Relaxed structures: Gd2NiZn3

A uniaxial stress strained Gd2NiZn3 along [010]. Positive strain is tensile. Indices refer to the conventional cell of the ordered crystal (Pmm2). The atoms and the rest of the lattice relaxed, so that the only stress is the imposed one.

Gd2NiZn3 (Pmm2), spin-polarized, unstable to distortion according to a learned potential, relaxed in PBEsol (VASP):
{"group": "Pmm2", "cell": {"a": 3.471, "b": 4.343, "c": 7.511}, "sites": [["Gd", "1a", 0, 0, 0.9988], ["Gd", "1b", 0, 0.5, 0.4566], ["Ni", "1c", 0.5, 0, 0.306], ["Zn", "1c", 0.5, 0, 0.6381], ["Zn", "1d", 0.5, 0.5, 0.1414], ["Zn", "1d", 0.5, 0.5, 0.8049]]}

Gd2NiZn3 (Pmm2), -0.75% uniaxial strain along [010], spin-polarized, relaxed in PBEsol (VASP):
{"group": "Pmm2", "cell": {"a": 3.485, "b": 4.31, "c": 7.531}, "sites": [["Gd", "1a", 0, 0, 0.9981], ["Gd", "1b", 0, 0.5, 0.4562], ["Ni", "1c", 0.5, 0, 0.3069], ["Zn", "1c", 0.5, 0, 0.6378], ["Zn", "1d", 0.5, 0.5, 0.1415], ["Zn", "1d", 0.5, 0.5, 0.8053]]}

Gd2NiZn3 (Pmm2), +0.75% uniaxial strain along [010], spin-polarized, relaxed in PBEsol (VASP):
{"group": "Pmm2", "cell": {"a": 3.46, "b": 4.375, "c": 7.491}, "sites": [["Gd", "1a", 0, 0, 0.9994], ["Gd", "1b", 0, 0.5, 0.457], ["Ni", "1c", 0.5, 0, 0.3052], ["Zn", "1c", 0.5, 0, 0.6382], ["Zn", "1d", 0.5, 0.5, 0.1414], ["Zn", "1d", 0.5, 0.5, 0.8047]]}

Gd2NiZn3 (Pmm2), +1.5% uniaxial strain along [010], spin-polarized, relaxed in PBEsol (VASP):
{"group": "Pmm2", "cell": {"a": 3.451, "b": 4.408, "c": 7.473}, "sites": [["Gd", "1a", 0, 0, 0.0001], ["Gd", "1b", 0, 0.5, 0.4573], ["Ni", "1c", 0.5, 0, 0.3044], ["Zn", "1c", 0.5, 0, 0.6383], ["Zn", "1d", 0.5, 0.5, 0.1413], ["Zn", "1d", 0.5, 0.5, 0.8045]]}

Gd2NiZn3 (Pmm2), +1.5% uniaxial strain along [010], other dimensions held, spin-polarized, relaxed in PBEsol (VASP):
{"group": "Pmm2", "cell": {"a": 3.471, "b": 4.408, "c": 7.51}, "sites": [["Gd", "1a", 0, 0, 0.0005], ["Gd", "1b", 0, 0.5, 0.4568], ["Ni", "1c", 0.5, 0, 0.3045], ["Zn", "1c", 0.5, 0, 0.638], ["Zn", "1d", 0.5, 0.5, 0.1414], ["Zn", "1d", 0.5, 0.5, 0.8046]]}
